Relaxed structures: La2FeTiS6

Hydrostatic pressure was applied to La2FeTiS6. The atoms and the lattice relaxed at each pressure.

La2FeTiS6 (Fm-3m), at 1.5 GPa, relaxed in PBEsol:
{"group": "Fm-3m", "cell": {"a": 9.04}, "sites": [["Fe", "4b", 0, 0, 0.5], ["La", "8c", 0.25, 0.25, 0.25], ["S", "24e", 0, 0, 0.2575], ["Ti", "4a", 0, 0, 0]]}

La2FeTiS6 (Fm-3m), at 3 GPa, relaxed in PBEsol:
{"group": "Fm-3m", "cell": {"a": 9.001}, "sites": [["Fe", "4b", 0, 0, 0.5], ["La", "8c", 0.25, 0.25, 0.25], ["S", "24e", 0, 0, 0.2576], ["Ti", "4a", 0, 0, 0]]}

La2FeTiS6 (Fm-3m), at 4.5 GPa, relaxed in PBEsol:
{"group": "Fm-3m", "cell": {"a": 8.964}, "sites": [["Fe", "4b", 0, 0, 0.5], ["La", "8c", 0.25, 0.25, 0.25], ["S", "24e", 0, 0, 0.2576], ["Ti", "4a", 0, 0, 0]]}

La2FeTiS6 (Fm-3m), at 6 GPa, relaxed in PBEsol:
{"group": "Fm-3m", "cell": {"a": 8.929}, "sites": [["Fe", "4b", 0, 0, 0.5], ["La", "8c", 0.25, 0.25, 0.25], ["S", "24e", 0, 0, 0.2576], ["Ti", "4a", 0, 0, 0]]}
